Relaxed structures: In3GaN2As2

In In3GaN2As2, every In atom was replaced by Al or Sb. Each began in the structure of In3GaN2As2, and the atoms and the lattice relaxed within its symmetry.

In3GaN2As2 (Cmm2), relaxed in PBEsol (our DFT code):
{"group": "Cmm2", "cell": {"a": 7.458, "b": 7.766, "c": 5.473}, "sites": [["As", "4e", 0, 0.2343, 0.7674], ["Ga", "2a", 0, 0, 0.0604], ["In", "2b", 0, 0.5, 0.0375], ["In", "4c", 0.25, 0.25, 0.4427], ["N", "4d", 0.2347, 0, 0.241]]}

In3GaN2As2 (Cmm2), relaxed in N12 (VASP):
{"group": "Cmm2", "cell": {"a": 7.454, "b": 7.751, "c": 5.459}, "sites": [["As", "4e", 0, 0.2346, 0.767], ["Ga", "2a", 0, 0, 0.0598], ["In", "2b", 0, 0.5, 0.0364], ["In", "4c", 0.25, 0.25, 0.4441], ["N", "4d", 0.2342, 0, 0.2407]]}

In3GaN2As2 (Cmm2), relaxed in HSE06 (our DFT code):
{"group": "Cmm2", "cell": {"a": 7.578, "b": 7.776, "c": 5.409}, "sites": [["As", "4e", 0, 0.2352, 0.7651], ["Ga", "2a", 0, 0, 0.06], ["In", "2b", 0, 0.5, 0.0376], ["In", "4c", 0.25, 0.25, 0.4456], ["N", "4d", 0.2347, 0, 0.2405]]}

In3GaN2As2 (Cmm2), relaxed in rev-vdW-DF2 (CP2K):
{"group": "Cmm2", "cell": {"a": 7.565, "b": 7.879, "c": 5.575}, "sites": [["As", "4e", 0, 0.2339, 0.7674], ["Ga", "2a", 0, 0, 0.0613], ["In", "2b", 0, 0.5, 0.0358], ["In", "4c", 0.25, 0.25, 0.4432], ["N", "4d", 0.2348, 0, 0.2408]]}

Al3GaN2As2 (Cmm2), relaxed in N12 (VASP):
{"group": "Cmm2", "cell": {"a": 6.85, "b": 7.15, "c": 5.003}, "sites": [["Al", "2b", 0, 0.5, 0.9185], ["Al", "4c", 0.25, 0.25, 0.5678], ["As", "4d", 0.2422, 0.5, 0.2577], ["Ga", "2a", 0, 0, 0.9417], ["N", "4e", 0, 0.2573, 0.7444]]}

Sb3GaN2As2 (Cmm2), unstable to distortion according to a learned potential, relaxed in N12 (VASP):
{"group": "Cmm2", "cell": {"a": 7.945, "b": 8.317, "c": 5.055}, "sites": [["As", "4e", 0, 0.255, 0.7682], ["Ga", "2a", 0, 0, 0.0504], ["N", "4d", 0.2082, 0, 0.2477], ["Sb", "2b", 0, 0.5, 0.1257], ["Sb", "4c", 0.25, 0.25, 0.396]]}

Sb3GaN2As2 (Cmm2), unstable to distortion according to a learned potential, relaxed in r2SCAN (our DFT code):
{"group": "Cmm2", "cell": {"a": 8.009, "b": 8.267, "c": 5.22}, "sites": [["As", "4e", 0, 0.2548, 0.7673], ["Ga", "2a", 0, 0, 0.0481], ["N", "4d", 0.2057, 0, 0.2458], ["Sb", "2b", 0, 0.5, 0.1225], ["Sb", "4c", 0.25, 0.25, 0.4016]]}

Sb3GaN2As2 (Cmm2), unstable to distortion according to a learned potential, relaxed in HSE06 (our DFT code):
{"group": "Cmm2", "cell": {"a": 8.009, "b": 8.387, "c": 5.058}, "sites": [["As", "4e", 0, 0.256, 0.7658], ["Ga", "2a", 0, 0, 0.0533], ["N", "4d", 0.2087, 0, 0.2494], ["Sb", "2b", 0, 0.5, 0.1271], ["Sb", "4c", 0.25, 0.25, 0.3947]]}

Sb3GaN2As2 (Cmm2), unstable to distortion according to a learned potential, relaxed in rev-vdW-DF2 (CP2K):
{"group": "Cmm2", "cell": {"a": 8.147, "b": 8.534, "c": 5.246}, "sites": [["As", "4e", 0, 0.2508, 0.7686], ["Ga", "2a", 0, 0, 0.0542], ["N", "4d", 0.2072, 0, 0.2456], ["Sb", "2b", 0, 0.5, 0.1112], ["Sb", "4c", 0.25, 0.25, 0.403]]}

Sb3GaN2As2 (Cmm2), held on the lattice of In3GaN2As2, relaxed in PBEsol (our DFT code):
{"group": "Cmm2", "cell": {"a": 7.458, "b": 7.766, "c": 5.473}, "sites": [["As", "4e", 0, 0.2622, 0.7718], ["Ga", "2a", 0, 0, 0.0241], ["N", "4d", 0.2018, 0, 0.2399], ["Sb", "2b", 0, 0.5, 0.1263], ["Sb", "4c", 0.25, 0.25, 0.413]]}

Sb3GaN2As2 (Cmm2), held on the lattice of In3GaN2As2, relaxed in N12 (VASP):
{"group": "Cmm2", "cell": {"a": 7.455, "b": 7.751, "c": 5.458}, "sites": [["As", "4e", 0, 0.261, 0.7707], ["Ga", "2a", 0, 0, 0.0288], ["N", "4d", 0.2031, 0, 0.2415], ["Sb", "2b", 0, 0.5, 0.1234], ["Sb", "4c", 0.25, 0.25, 0.4117]]}

Sb3GaN2As2 (Cmm2), held on the lattice of In3GaN2As2, relaxed in r2SCAN (our DFT code):
{"group": "Cmm2", "cell": {"a": 7.556, "b": 7.79, "c": 5.433}, "sites": [["As", "4e", 0, 0.2615, 0.7714], ["Ga", "2a", 0, 0, 0.0257], ["N", "4d", 0.2014, 0, 0.2396], ["Sb", "2b", 0, 0.5, 0.1283], ["Sb", "4c", 0.25, 0.25, 0.4119]]}

Sb3GaN2As2 (Cmm2), held on the lattice of In3GaN2As2, relaxed in HSE06 (our DFT code):
{"group": "Cmm2", "cell": {"a": 7.579, "b": 7.776, "c": 5.408}, "sites": [["As", "4e", 0, 0.2621, 0.7685], ["Ga", "2a", 0, 0, 0.0296], ["N", "4d", 0.2027, 0, 0.2422], ["Sb", "2b", 0, 0.5, 0.1288], ["Sb", "4c", 0.25, 0.25, 0.41]]}
